MgPb7Se4S4 (Cm)

This crystal was derived from MgPb7Se8 (C2/m; itself made from PbSe by substitution) by replacing 50% of the Se by S in an ordered pattern.

The geometry is from r2SCAN (VASP, 450 eV cutoff) under symmetry constraints. Single-point runs followed with the hybrid HSE06 (VASP).

Computing times, on virtual CPUs of a shared Intel Xeon server
Method | k-points | One run
r2SCAN (VASP) | 6×3×6 | not given
r2SCAN (GPAW) | 6×3×6 | 88 min on 8 CPUs
r2SCAN+rVV10 (VASP) | 6×3×6 | not given
TASK (VASP) | 6×3×6 | not given
HSE06 (VASP) | 3×2×3 | not given
One run is the wall time to compute the 16-atom cell from scratch, at fixed geometry with those k-points, plus any analysis of its bands, orbitals and charges, which differs between methods.

Spin-orbit coupling is left out of the properties listed below, though the crystal holds Pb. The formation energy's elemental references include the S8 molecule.

data_MgPb7Se4S4
_symmetry_space_group_name_H-M 'Cm'
_symmetry_Int_Tables_number 8
_cell_length_a 27.833
_cell_length_b 4.224
_cell_length_c 7.401
_cell_angle_alpha 90
_cell_angle_beta 94.97
_cell_angle_gamma 90
loop_
_atom_site_label
_atom_site_fract_x
_atom_site_fract_y
_atom_site_fract_z
Mg1 0.0006 0 0.5038
S1 0.8139 0 0.4245
Se1 0.3147 0 0.9452
Se2 0.4456 0 0.3341
Se3 0.5565 0 0.6653
S2 0.6873 0 0.0495
S3 0.9438 0 0.7788
S4 0.0542 0 0.2106
Se4 0.1842 0 0.5667
Pb1 0.7481 0 0.7548
Pb2 0.252 0 0.2548
Pb3 0.3805 0 0.6285
Pb4 0.4991 0 0.9966
Pb5 0.6177 0 0.3634
Pb6 0.8765 0 0.1425
Pb7 0.1253 0 0.8809

At 0 K, the machine-learned potential PET-OMAD-S finds no imaginary vibration in a supercell of 32 atoms. Its r2SCAN energy of mixing from MgPb7Se8 and MgPb7S8 in the C2/m structure is +7 meV/atom.

Method | Band gap (eV) | Formation energy (eV/atom) | Volume per atom (Å³) | Harmonic-mean electron mass (m_e)
r2SCAN | 0.94 | −0.759 | 27.09 | 0.214
HSE06 | 1.13 | n/a | n/a | n/a

In r2SCAN the gap is indirect; the valence edge is mainly Se p, Pb s and S p; the conduction edge is mainly Pb p. TASK in the program VASP disagrees on the band gap, giving 1.68 eV. PBEsol in the program VASP disagrees on the band gap, giving 0.47 eV.